Relaxed structures: GaAl5N6

One point defect at a time was put into GaAl5N6: N vacancy (site 2 of 6); N vacancy (site 5 of 6); Ga vacancy. The perfect cell has 48 atoms. Its lattice was held, and the atoms relaxed.

A neutral N vacancy (site 2 of 6) in GaAl5N6 (Amm2), 48-atom cell, spin-polarized, relaxed in r2SCAN:
47
Lattice="4.2229 6.5941 0 -4.2229 6.5941 0 0 -1.6485 8.568" pbc="T T T"
Al -2.111 8.266 0.765
N 0.021 1.652 0.91
Al -2.111 4.947 0.933
N -0.001 4.945 0.947
Al 2.111 4.942 0.935
N -0.021 8.246 0.91
N 0.001 11.539 0.947
Al 2.111 8.245 0.953
N -2.111 6.613 1.848
N 2.111 6.605 1.845
Al 0.046 0.005 1.878
N -2.111 3.289 1.856
Al 0.039 3.295 1.889
N 2.111 3.288 1.876
Al -0.046 6.599 1.878
Al -0.039 9.889 1.889
N 0.009 0.003 3.792
Ga -2.111 3.291 3.803
N -0.004 3.291 3.806
Ga 2.111 3.289 3.821
Ga -2.111 6.602 3.809
N -0.009 6.597 3.792
Ga 2.111 6.595 3.781
N 0.004 9.885 3.806
Al 0.026 1.642 4.778
N -2.111 4.946 4.844
Al -0.026 4.949 4.768
N 2.111 4.956 4.799
Al -0.026 8.236 4.778
N 2.111 8.231 4.806
Al 0.026 11.543 4.768
N -2.111 8.236 4.869
N 0.007 1.628 6.687
Al 2.111 4.944 6.659
N -0.004 4.96 6.678
N -0.007 8.222 6.687
Al 2.111 8.245 6.665
N 0.004 11.554 6.678
Al -2.111 4.949 6.772
Al -2.111 8.23 6.805
Al -0.112 -0.004 7.612
N -2.111 3.248 7.609
Al 0.004 3.296 7.624
N 2.111 3.354 7.61
Al 0.112 6.59 7.612
N 2.111 6.593 7.612
Al -0.004 9.891 7.624

A neutral N vacancy (site 2 of 6) in GaAl5N6 (Amm2), 48-atom cell, spin-polarized, relaxed in PBEsol:
47
Lattice="4.225 6.6113 0 -4.225 6.6113 0 0 -1.6528 8.5887" pbc="T T T"
Al -2.112 8.286 0.777
N 0.019 1.655 0.914
Al -2.112 4.963 0.935
N -0.001 4.957 0.949
Al 2.112 4.95 0.936
N -0.019 8.267 0.914
N 0.001 11.568 0.949
Al 2.112 8.266 0.958
Al 0.042 0.004 1.883
N -2.112 3.3 1.861
Al 0.036 3.304 1.894
N 2.112 3.294 1.881
N -2.112 6.633 1.855
Al -0.042 6.616 1.883
N 2.112 6.619 1.85
Al -0.036 9.915 1.894
N 0.007 0.002 3.801
Ga -2.112 3.301 3.813
N -0.005 3.3 3.816
Ga 2.112 3.297 3.831
Ga -2.112 6.619 3.819
N -0.007 6.614 3.801
Ga 2.112 6.611 3.789
N 0.005 9.912 3.816
Al 0.025 1.645 4.788
Al -0.026 4.963 4.778
N 2.112 4.969 4.809
Al -0.025 8.257 4.788
N 2.112 8.252 4.814
Al 0.026 11.574 4.778
N -2.112 4.959 4.854
N -2.112 8.257 4.879
N 0.007 1.632 6.703
N -0.006 4.975 6.695
Al 2.112 4.957 6.675
N -0.007 8.243 6.703
Al 2.112 8.267 6.68
N 0.006 11.586 6.695
Al -2.112 4.972 6.786
Al -2.112 8.242 6.82
Al -0.115 -0.003 7.632
N -2.112 3.262 7.624
Al 0.003 3.305 7.641
N 2.112 3.359 7.626
Al 0.115 6.609 7.632
N 2.112 6.611 7.631
Al -0.003 9.917 7.641

A neutral N vacancy (site 5 of 6) in GaAl5N6 (Amm2), 48-atom cell, spin-polarized, relaxed in r2SCAN:
47
Lattice="4.2229 6.5941 0 -4.2229 6.5941 0 0 -1.6485 8.568" pbc="T T T"
N 0 4.947 0.946
Al -1.99 4.954 0.929
Al 1.99 4.954 0.929
Al -2.091 8.248 0.937
Al 2.091 8.248 0.937
N 0 1.622 0.982
N 0 8.248 0.96
N -2.131 3.329 1.828
N 2.131 3.329 1.828
N -2.113 6.584 1.845
N 2.113 6.584 1.845
Al 0 10.048 1.8
Al 0 -0.082 1.946
Al 0 3.274 1.9
Al 0 6.62 1.907
Ga -2.145 3.308 3.785
N 0 3.312 3.788
Ga 2.145 3.308 3.785
Ga -2.129 6.597 3.809
N 0 6.589 3.794
Ga 2.129 6.597 3.809
N 0 9.884 3.783
N 0 0.034 3.858
Al 0 8.242 4.745
Al 0 1.677 4.784
N -2.117 4.947 4.813
Al 0 4.948 4.775
N 2.117 4.947 4.813
N -2.117 8.257 4.8
N 2.117 8.257 4.8
Al 0 11.533 4.771
N 0 8.208 6.626
N 0 1.643 6.688
Al -2.138 4.939 6.693
N 0 4.943 6.678
Al 2.138 4.939 6.693
Al -2.102 8.23 6.68
Al 2.102 8.23 6.68
N 0 11.5 6.705
Al 0 -0.017 7.639
N -2.106 3.29 7.627
Al 0 3.295 7.588
N 2.106 3.29 7.627
N -2.12 6.589 7.62
Al 0 6.596 7.623
N 2.12 6.589 7.62
Al 0 9.802 7.665

A neutral N vacancy (site 5 of 6) in GaAl5N6 (Amm2), 48-atom cell, spin-polarized, relaxed in PBEsol:
47
Lattice="4.225 6.6113 0 -4.225 6.6113 0 0 -1.6528 8.5887" pbc="T T T"
Al -1.99 4.966 0.931
N 0 4.959 0.948
Al 1.99 4.966 0.931
Al -2.095 8.269 0.941
Al 2.095 8.269 0.941
N 0 1.622 0.986
N 0 8.275 0.967
N -2.132 3.337 1.835
N 2.132 3.337 1.835
N -2.115 6.598 1.849
N 2.115 6.598 1.849
Al 0 10.072 1.816
Al 0 -0.093 1.946
Al 0 3.281 1.906
Al 0 6.637 1.912
Ga -2.143 3.316 3.795
N 0 3.32 3.798
Ga 2.143 3.316 3.795
Ga -2.131 6.614 3.816
N 0 6.606 3.802
Ga 2.131 6.614 3.816
N 0 9.907 3.794
N 0 0.035 3.865
Al 0 1.682 4.795
N -2.117 4.96 4.82
Al 0 4.962 4.784
N 2.117 4.96 4.82
N -2.117 8.277 4.809
Al 0 8.261 4.758
N 2.117 8.277 4.809
Al 0 11.563 4.777
N 0 8.234 6.648
N 0 1.647 6.705
Al -2.137 4.954 6.707
N 0 4.96 6.694
Al 2.137 4.954 6.707
Al -2.102 8.252 6.697
Al 2.102 8.252 6.697
N 0 11.533 6.717
N -2.106 3.3 7.645
Al 0 3.305 7.606
N 2.106 3.3 7.645
N -2.121 6.606 7.639
Al 0 6.616 7.645
N 2.121 6.606 7.639
Al 0 -0.017 7.657
Al 0 9.837 7.686

A neutral Ga vacancy in GaAl5N6 (Amm2), 48-atom cell, relaxed in r2SCAN:
47
Lattice="4.2229 6.5941 0 -4.2229 6.5941 0 0 -1.6485 8.568" pbc="T T T"
Al -2.035 4.918 0.919
N -0.034 4.895 0.931
Al -2.043 8.267 0.913
N -0.035 8.288 0.944
N -0.049 1.604 0.96
Al 2.113 4.986 0.965
Al 2.125 8.21 0.961
N -0.049 11.594 0.969
N -2.061 6.594 1.711
N -2.149 3.283 1.856
Al 0.035 3.26 1.888
N 2.076 3.312 1.852
Al -0.127 6.594 1.902
N 1.912 6.597 1.901
Al 0.032 9.933 1.888
Al -3.916 6.596 1.954
N -0.029 0.003 3.8
Ga -2.064 3.21 3.808
N -0.033 3.214 3.791
Ga 2.159 3.391 3.806
N -0.154 6.595 3.809
Ga 2.245 6.595 3.79
N -0.033 9.981 3.792
Al 0.328 1.584 4.729
Al 0.329 11.609 4.73
Al -0.127 4.943 4.77
N 1.865 5.013 4.777
N 1.865 8.178 4.771
Al -0.127 8.253 4.764
N -2.048 4.818 4.867
N -2.049 8.379 4.861
N -0.057 1.642 6.614
Al 2.121 4.955 6.642
Al 2.113 8.234 6.636
N -0.052 11.547 6.616
Al -2.039 4.936 6.729
N -0.038 4.952 6.731
Al -2.03 8.269 6.716
N -0.034 8.25 6.723
Al 0 -0.004 7.602
N -2.155 3.268 7.613
Al 0.036 3.276 7.603
N 2.079 3.323 7.636
N -2.174 6.615 7.603
Al 0.065 6.605 7.633
N 2.094 6.591 7.62
Al 0.024 9.918 7.626

A neutral Ga vacancy in GaAl5N6 (Amm2), 48-atom cell, relaxed in PBEsol:
47
Lattice="4.225 6.6113 0 -4.225 6.6113 0 0 -1.6528 8.5887" pbc="T T T"
Al -2.047 4.935 0.924
N -0.028 4.915 0.938
Al -2.054 8.285 0.918
N -0.028 8.304 0.947
N -0.043 1.616 0.961
Al 2.114 4.998 0.966
Al 2.125 8.234 0.961
N -0.044 11.616 0.972
N -2.068 6.611 1.724
N -2.146 3.292 1.864
Al 0.029 3.274 1.893
N 2.081 3.321 1.86
Al -0.128 6.612 1.915
N 1.936 6.615 1.901
Al 0.027 9.951 1.893
Al -3.936 6.615 1.956
N -0.031 0.002 3.808
Ga -2.07 3.227 3.819
N -0.029 3.232 3.8
Ga 2.155 3.392 3.816
N -0.132 6.612 3.817
Ga 2.227 6.612 3.798
N -0.029 9.998 3.801
Al 0.309 1.592 4.74
Al 0.309 11.635 4.743
Al -0.125 4.963 4.777
N 1.89 5.019 4.791
N 1.89 8.206 4.784
Al -0.124 8.266 4.769
N -2.055 4.838 4.873
N -2.056 8.394 4.866
N -0.051 1.645 6.634
N -0.046 11.578 6.638
Al -2.05 4.948 6.74
N -0.034 4.963 6.741
Al 2.121 4.966 6.661
Al -2.042 8.291 6.727
N -0.03 8.273 6.732
Al 2.114 8.256 6.654
Al -0.001 -0.002 7.623
N -2.151 3.276 7.631
Al 0.03 3.285 7.624
N -2.167 6.632 7.621
Al 0.056 6.622 7.648
N 2.098 6.609 7.637
Al 0.021 9.943 7.644
N 2.084 3.331 7.655
